Computed properties of Al3In5P2As2Sb4 (Cm)

This crystal was derived from In4PAsSb2 (Pm; itself made from InSb by substitution) by replacing 37.5% of the In by Al in an ordered pattern.

How was it computed?
PBEsol: plane-wave DFT (VASP), gave the structure
PET-OMat-S+D3(BJ): machine-learned potential, relaxed for itself

Computing times, on virtual CPUs of a shared server
Method | k-points | One run
PBEsol (VASP) | 4×4×4 | 3.5 min on 4 CPUs
PET-OMat-S+D3(BJ) | n/a | under 1 s on 1 CPU
One run is the wall time to compute the 16-atom cell from scratch, at fixed geometry with those k-points, plus any analysis of its bands, orbitals and charges, which differs between methods.

The formation energy's elemental references include orthorhombic P.

Where are the atoms?
The crystal is monoclinic (Cm). Its primitive cell in fractional coordinates:
a, b, c = 8.287, 8.287, 8.599 Å; α, β, γ = 105.01°, 104.65°, 117.96°
P 0.6493 0.0241 0.1753
P 0.1512 0.5261 0.1753
As 0.7251 0.5941 0.8368
As 0.2427 0.1117 0.8368
In 0.9275 0.425 0.8509
In 0.4259 0.9234 0.8509
In 0.3244 0.3379 0.1607
In 0.8228 0.8364 0.1607
In 0.8501 0.8244 0.6745
Al 0.4166 0.8933 0.31
Al 0.9239 0.3888 0.3127
Al 0.3553 0.3259 0.6812
Sb 0.2443 0.097 0.3413
Sb 0.7439 0.583 0.3269
Sb 0.6428 0.0082 0.6509
Sb 0.1541 0.5008 0.6549

What is known of its stability?
At 0 K, PET-OMat-S+D3(BJ) finds no imaginary vibration at the zone centre. Its PBEsol energy of mixing from In4PAsSb2 and Al4PAsSb2 in the Pm structure is +19 meV/atom.

What does the calculation predict?
Property | Method and value
Band gap (eV) | PBEsol gives 0.19
Formation energy (eV/atom) | PBEsol gives −0.148, PET-OMat-S+D3(BJ) gives −0.120
Volume per atom (Å³) | PBEsol gives 28.30, PET-OMat-S+D3(BJ) gives 28.45
Bulk modulus (GPa) | PET-OMat-S+D3(BJ) gives 54

The PBEsol gap is so narrow that the bands may be crossed or inverted.